Relaxed structures from a DFT study of Zn on Si's site in GeSi (F-43m); ordered model

They can include metastable forms, forms that only their symmetry keeps from distorting, and reference structures, such as a clean host or a free molecule. Many lattices were held, and may come from another functional.

A supercell with the defect (32 Ge, 31 Si and 1 Zn atoms, charge -2), relaxed in r2SCAN:
64
Lattice="0 11.1066 0 -11.1066 0 0 0 0 11.1066" pbc="T T T"
Ge -11.089 0.018 0.017
Ge -5.571 0.004 0.003
Ge -8.347 2.759 0.017
Ge -2.758 2.773 0.003
Ge -11.102 5.536 0.003
Ge -5.548 5.559 0.009
Ge -8.333 8.348 0.003
Ge -2.781 8.325 0.009
Zn -9.72 1.388 1.388
Si -4.165 1.388 1.389
Si -6.949 4.158 1.353
Si -1.382 4.158 1.425
Si -9.719 6.941 1.389
Si -4.166 6.941 1.389
Si -6.949 9.725 1.425
Si -1.382 9.724 1.353
Ge -8.348 0.019 2.758
Ge -2.758 0.004 2.772
Ge -11.089 2.759 2.759
Ge -5.571 2.773 2.772
Ge -8.333 5.536 2.773
Ge -2.782 5.559 2.766
Ge -11.102 8.348 2.772
Ge -5.548 8.325 2.767
Si -6.949 1.352 4.158
Si -1.382 1.424 4.159
Si -9.755 4.158 4.159
Si -4.167 4.159 4.159
Si -6.948 6.939 4.16
Si -1.383 6.943 4.159
Si -9.682 9.725 4.159
Si -4.164 9.724 4.16
Ge -11.102 0.004 5.535
Ge -8.333 2.773 5.535
Ge -5.556 5.55 5.549
Ge -2.773 8.334 5.549
Ge -5.548 0.01 5.558
Ge -2.781 2.768 5.558
Ge -11.097 5.559 5.558
Ge -8.339 8.325 5.558
Si -9.719 1.388 6.942
Si -4.166 1.388 6.942
Si -6.948 4.159 6.94
Si -1.383 4.158 6.944
Si -9.719 6.941 6.942
Si -4.165 6.941 6.942
Si -6.948 9.724 6.944
Si -1.383 9.724 6.94
Ge -8.333 0.004 8.347
Ge -2.782 0.01 8.324
Ge -11.102 2.773 8.348
Ge -5.548 2.768 8.324
Ge -2.772 5.55 8.334
Ge -8.339 5.559 8.324
Ge -11.097 8.325 8.324
Ge -5.556 8.334 8.333
Si -6.949 1.424 9.726
Si -1.382 1.352 9.726
Si -9.682 4.158 9.726
Si -4.164 4.158 9.725
Si -6.948 6.943 9.725
Si -1.383 6.939 9.725
Si -9.755 9.724 9.725
Si -4.167 9.724 9.725

A supercell with the defect (108 Ge, 107 Si and 1 Zn atoms, charge -2), relaxed in r2SCAN:
216
Lattice="0 16.6599 0 -16.6599 0 0 0 0 16.6599" pbc="T T T"
Ge -16.643 0.017 0.009
Ge -11.13 0.002 0.004
Ge -5.548 0.002 0.001
Ge -13.9 2.76 0.017
Ge -8.335 2.774 0.002
Ge -2.753 2.774 0.003
Ge -16.658 5.53 0.004
Ge -11.1 5.56 0.012
Ge -5.551 5.552 0
Ge -13.885 8.324 0.002
Ge -8.327 8.333 0.001
Ge -2.775 8.328 -0.001
Ge -16.658 11.112 0.001
Ge -11.108 11.108 0
Ge -5.557 11.103 0
Ge -13.886 13.907 0.003
Ge -8.332 13.885 -0.001
Ge -2.784 13.876 0.01
Si -1.38 15.28 1.348
Zn -15.274 1.386 1.391
Si -9.732 1.387 1.39
Si -4.153 1.389 1.388
Si -12.503 4.157 1.354
Si -6.943 4.162 1.389
Si -1.386 4.161 1.427
Si -15.273 6.928 1.39
Si -9.712 6.948 1.386
Si -4.175 6.951 1.391
Si -12.497 9.717 1.389
Si -6.942 9.718 1.387
Si -1.387 9.718 1.388
Si -15.271 12.507 1.388
Si -9.709 12.485 1.391
Si -4.172 12.487 1.384
Si -12.499 15.274 1.427
Si -6.941 15.273 1.388
Ge -13.893 0.017 2.759
Ge -8.334 0.002 2.775
Ge -2.749 0.007 2.77
Ge -16.643 2.767 2.759
Ge -11.13 2.772 2.774
Ge -5.548 2.776 2.775
Ge -13.887 5.53 2.774
Ge -8.333 5.552 2.777
Ge -2.787 5.565 2.767
Ge -16.658 8.326 2.775
Ge -11.108 8.327 2.777
Ge -5.558 8.336 2.776
Ge -13.884 11.112 2.775
Ge -8.324 11.102 2.776
Ge -2.773 11.111 2.776
Ge -16.653 13.911 2.77
Ge -11.095 13.873 2.767
Ge -5.549 13.886 2.776
Si -12.499 1.35 4.163
Si -6.941 1.388 4.163
Si -1.38 1.429 4.157
Si -15.31 4.161 4.163
Si -9.729 4.155 4.157
Si -4.161 4.166 4.167
Si -12.504 6.931 4.157
Si -6.943 6.94 4.165
Si -1.39 6.938 4.167
Si -15.272 9.718 4.163
Si -9.72 9.717 4.165
Si -4.163 9.72 4.164
Si -12.494 12.499 4.167
Si -6.939 12.497 4.164
Si -1.377 12.508 4.153
Si -15.231 15.28 4.157
Si -9.721 15.27 4.167
Si -4.152 15.283 4.154
Ge -16.653 0.007 5.526
Ge -13.886 2.774 5.529
Ge -11.11 5.55 5.55
Ge -2.77 13.89 5.547
Ge -11.095 0.01 5.563
Ge -5.549 0.001 5.55
Ge -8.332 2.777 5.552
Ge -2.784 2.767 5.56
Ge -16.65 5.565 5.563
Ge -5.553 5.552 5.552
Ge -13.883 8.328 5.552
Ge -8.331 8.329 5.553
Ge -2.775 8.331 5.552
Ge -11.107 11.107 5.552
Ge -5.551 11.109 5.552
Ge 0.001 11.111 5.55
Ge -13.893 13.876 5.56
Ge -8.329 13.885 5.552
Si -15.271 1.389 6.93
Si -4.172 1.393 6.949
Si -12.504 4.156 6.933
Si -6.943 4.164 6.941
Si -1.39 4.166 6.938
Si -9.722 6.938 6.94
Si -4.164 6.941 6.941
Si -12.495 9.717 6.941
Si -6.941 9.719 6.941
Si -1.387 9.72 6.94
Si -15.267 12.487 6.949
Si -9.719 12.496 6.941
Si -4.16 12.5 6.937
Si -12.494 15.27 6.938
Si -6.939 15.272 6.94
Si -1.377 15.283 6.929
Si -9.709 1.385 6.952
Si -15.275 6.951 6.952
Ge -13.884 0.002 8.325
Ge -8.324 0 8.335
Ge -2.774 0.001 8.325
Ge -16.658 2.776 8.325
Ge -11.108 2.777 8.328
Ge -5.557 2.776 8.334
Ge -13.883 5.552 8.328
Ge -8.331 5.552 8.329
Ge -2.775 5.552 8.329
Ge -11.107 8.328 8.329
Ge -5.553 8.33 8.329
Ge 0 8.336 8.335
Ge -13.884 11.103 8.334
Ge -8.33 11.107 8.329
Ge -2.776 11.109 8.327
Ge -11.107 13.885 8.329
Ge -5.551 13.884 8.327
Ge 0.001 13.886 8.325
Si -12.497 1.388 9.719
Si -6.942 1.389 9.719
Si -1.387 1.388 9.718
Si -15.272 4.162 9.719
Si -9.721 4.164 9.719
Si -4.164 4.164 9.719
Si -12.496 6.939 9.719
Si -6.942 6.94 9.719
Si -1.388 6.94 9.72
Si -15.27 9.718 9.719
Si -9.72 9.718 9.719
Si -4.164 9.719 9.718
Si -12.495 12.496 9.719
Si -6.941 12.496 9.718
Si -1.387 12.497 9.716
Si -15.272 15.273 9.718
Si -9.72 15.272 9.72
Si -4.163 15.272 9.716
Ge -16.658 0.002 11.11
Ge -11.108 -0.001 11.109
Ge -5.558 0 11.1
Ge -13.885 2.774 11.112
Ge -8.327 2.775 11.103
Ge -2.775 2.777 11.108
Ge -11.109 5.551 11.109
Ge -5.552 5.552 11.108
Ge -0.001 5.552 11.109
Ge -13.884 8.333 11.103
Ge -8.331 8.329 11.108
Ge -2.776 8.329 11.108
Ge -11.107 11.107 11.108
Ge -5.553 11.107 11.107
Ge 0 11.102 11.1
Ge -13.883 13.885 11.108
Ge -8.331 13.884 11.108
Ge -2.775 13.885 11.106
Si -15.273 1.387 12.509
Si -9.712 1.391 12.488
Si -4.175 1.385 12.486
Si -12.496 4.164 12.502
Si -6.942 4.164 12.497
Si -1.38 4.155 12.505
Si -15.269 6.948 12.488
Si -9.721 6.939 12.497
Si -4.163 6.938 12.498
Si -12.496 9.717 12.497
Si -6.942 9.718 12.496
Si -1.388 9.717 12.496
Si -15.275 12.485 12.486
Si -9.722 12.497 12.498
Si -4.164 12.496 12.496
Si -12.504 15.28 12.505
Si -6.943 15.272 12.496
Si -1.39 15.27 12.498
Ge -13.887 0.002 13.907
Ge -8.333 -0.001 13.885
Ge -2.787 0.01 13.872
Ge -16.658 2.772 13.907
Ge -11.1 2.764 13.877
Ge -5.551 2.777 13.885
Ge -2.773 5.55 13.887
Ge -13.896 5.56 13.877
Ge -8.332 5.551 13.886
Ge -11.109 8.328 13.886
Ge -5.552 8.328 13.884
Ge -0.001 8.327 13.885
Ge -13.883 11.108 13.885
Ge -8.331 11.107 13.884
Ge -2.775 11.107 13.884
Ge -16.65 13.873 13.872
Ge -11.11 13.887 13.887
Ge -5.553 13.885 13.884
Si -1.386 1.35 15.275
Si -12.503 1.422 15.28
Si -6.943 1.388 15.274
Si -15.238 4.157 15.28
Si -9.725 4.164 15.273
Si -4.156 4.156 15.281
Si -12.496 6.935 15.273
Si -6.942 6.939 15.273
Si -1.38 6.931 15.281
Si -15.272 9.717 15.274
Si -9.721 9.717 15.273
Si -4.164 9.717 15.272
Si -12.504 12.504 15.281
Si -6.943 12.496 15.272
Si -1.39 12.499 15.27
Si -15.31 15.274 15.275
Si -9.729 15.28 15.281
Si -4.161 15.27 15.27

A supercell with the defect (32 Ge, 31 Si and 1 Zn atoms, charge -2), relaxed in HSE06 with r2SCAN's correction to the forces for the k-mesh:
64
Lattice="0 11.0927 0 -11.0927 0 0 0 0 11.0927" pbc="T T T"
Ge -11.082 0.011 0.01
Ge -5.564 0.005 0.003
Ge -8.329 2.764 0.01
Ge -2.754 2.77 0.003
Ge -11.088 5.529 0.003
Ge -5.539 5.554 0.008
Ge -8.323 8.339 0.003
Ge -2.779 8.314 0.008
Zn -9.709 1.386 1.386
Si -4.16 1.386 1.388
Si -6.937 4.155 1.351
Si -1.383 4.155 1.424
Si -9.707 6.932 1.388
Si -4.161 6.933 1.388
Si -6.939 9.71 1.424
Si -1.384 9.709 1.352
Ge -8.332 0.012 2.761
Ge -2.755 0.004 2.769
Ge -11.082 2.762 2.762
Ge -5.564 2.77 2.769
Ge -8.323 5.529 2.769
Ge -2.779 5.553 2.763
Ge -11.089 8.338 2.769
Ge -5.54 8.314 2.763
Si -6.939 1.349 4.156
Si -1.384 1.421 4.157
Si -9.743 4.154 4.156
Si -4.162 4.153 4.154
Si -6.94 6.93 4.154
Si -1.382 6.933 4.155
Si -9.672 9.709 4.157
Si -4.159 9.711 4.155
Ge -11.089 0.004 5.528
Ge -8.323 2.77 5.527
Ge -5.549 5.544 5.542
Ge -2.769 8.324 5.542
Ge -5.54 0.01 5.551
Ge -2.779 2.765 5.552
Ge -11.082 5.553 5.552
Ge -8.328 8.314 5.552
Si -9.707 1.386 6.934
Si -4.161 1.386 6.933
Si -6.94 4.153 6.931
Si -1.381 4.153 6.936
Si -9.707 6.932 6.933
Si -4.16 6.932 6.934
Si -6.94 9.712 6.936
Si -1.382 9.711 6.932
Ge -8.322 0.005 8.337
Ge -2.779 0.01 8.312
Ge -11.088 2.77 8.337
Ge -5.539 2.765 8.312
Ge -2.768 5.543 8.323
Ge -8.327 5.554 8.312
Ge -11.082 8.314 8.313
Ge -5.549 8.325 8.322
Si -1.383 1.35 9.711
Si -6.937 1.422 9.711
Si -9.67 4.155 9.711
Si -4.158 4.153 9.713
Si -6.94 6.935 9.713
Si -1.381 6.93 9.713
Si -9.743 9.71 9.711
Si -4.162 9.712 9.713

A supercell with the defect (32 Ge, 31 Si and 1 Zn atoms, charge -2), relaxed in PBEsol with r2SCAN's correction to the forces for the k-mesh:
64
Lattice="0 11.1205 0 -11.1205 0 0 0 0 11.1205" pbc="T T T"
Ge -11.098 0.023 0.021
Ge -5.579 0.004 0.004
Ge -8.362 2.756 0.024
Ge -2.761 2.776 0.004
Ge -11.116 5.541 0.003
Ge -5.555 5.566 0.009
Ge -2.784 8.336 0.009
Ge -8.344 8.36 0.004
Zn -9.734 1.389 1.39
Si -4.171 1.389 1.391
Si -6.958 4.162 1.354
Si -1.384 4.163 1.428
Si -9.731 6.949 1.391
Si -4.171 6.95 1.39
Si -6.959 9.737 1.429
Si -1.383 9.737 1.353
Ge -8.364 0.025 2.755
Ge -2.759 0.005 2.775
Ge -11.097 2.759 2.757
Ge -5.579 2.777 2.776
Ge -8.343 5.541 2.776
Ge -2.785 5.567 2.77
Ge -5.554 8.336 2.77
Ge -11.115 8.361 2.775
Si -6.959 1.352 4.163
Si -1.383 1.427 4.163
Si -9.769 4.162 4.164
Si -4.172 4.163 4.164
Si -6.957 6.948 4.164
Si -1.384 6.953 4.164
Si -9.693 9.738 4.163
Si -4.168 9.737 4.164
Ge -11.115 0.005 5.54
Ge -8.344 2.776 5.541
Ge -5.554 0.01 5.564
Ge -2.784 2.772 5.565
Ge -11.111 5.567 5.565
Ge -5.564 5.557 5.556
Ge -8.349 8.336 5.565
Ge -2.776 8.345 5.556
Si -6.958 4.163 6.949
Si -1.384 9.737 6.948
Si -9.731 1.389 6.952
Si -4.171 1.39 6.95
Si -1.384 4.163 6.953
Si -9.731 6.95 6.951
Si -4.171 6.949 6.951
Si -6.957 9.736 6.953
Ge -2.785 0.01 8.333
Ge -5.555 2.771 8.335
Ge -8.35 5.566 8.335
Ge -2.775 5.556 8.344
Ge -11.111 8.336 8.334
Ge -5.563 8.345 8.344
Ge -8.343 0.004 8.36
Ge -11.116 2.777 8.36
Si -6.958 1.427 9.739
Si -1.384 1.352 9.738
Si -9.693 4.161 9.739
Si -4.169 4.163 9.738
Si -1.384 6.948 9.738
Si -6.958 6.951 9.738
Si -9.769 9.736 9.738
Si -4.172 9.736 9.737
